Relaxed structures: Ba2ZrPbO6

A uniaxial stress strained Ba2ZrPbO6 along [001]. Positive strain is tensile. The atoms and the rest of the lattice relaxed, so that the only stress is the imposed one.

Ba2ZrPbO6 (P4/mmm), -1% uniaxial strain along [001], relaxed in PBEsol:
{"group": "P4/mmm", "cell": {"a": 4.241, "c": 8.336}, "sites": [["Ba", "2g", 0, 0, 0.2485], ["O", "2e", 0, 0.5, 0.5], ["O", "2f", 0, 0.5, 0], ["O", "2h", 0.5, 0.5, 0.2446], ["Pb", "1d", 0.5, 0.5, 0.5], ["Zr", "1c", 0.5, 0.5, 0]]}

Ba2ZrPbO6 (P4/mmm), +1% uniaxial strain along [001], relaxed in PBEsol:
{"group": "P4/mmm", "cell": {"a": 4.223, "c": 8.504}, "sites": [["Ba", "2g", 0, 0, 0.2479], ["O", "2e", 0, 0.5, 0.5], ["O", "2f", 0, 0.5, 0], ["O", "2h", 0.5, 0.5, 0.2438], ["Pb", "1d", 0.5, 0.5, 0.5], ["Zr", "1c", 0.5, 0.5, 0]]}

Ba2ZrPbO6 (P4/mmm), +2% uniaxial strain along [001], relaxed in PBEsol:
{"group": "P4/mmm", "cell": {"a": 4.214, "c": 8.588}, "sites": [["Ba", "2g", 0, 0, 0.2475], ["O", "2e", 0, 0.5, 0.5], ["O", "2f", 0, 0.5, 0], ["O", "2h", 0.5, 0.5, 0.2434], ["Pb", "1d", 0.5, 0.5, 0.5], ["Zr", "1c", 0.5, 0.5, 0]]}

Ba2ZrPbO6 (P4/mmm), +2% uniaxial strain along [001], other dimensions held, relaxed in PBEsol:
{"group": "P4/mmm", "cell": {"a": 4.232, "c": 8.588}, "sites": [["Ba", "2g", 0, 0, 0.2475], ["O", "2e", 0, 0.5, 0.5], ["O", "2f", 0, 0.5, 0], ["O", "2h", 0.5, 0.5, 0.2433], ["Pb", "1d", 0.5, 0.5, 0.5], ["Zr", "1c", 0.5, 0.5, 0]]}
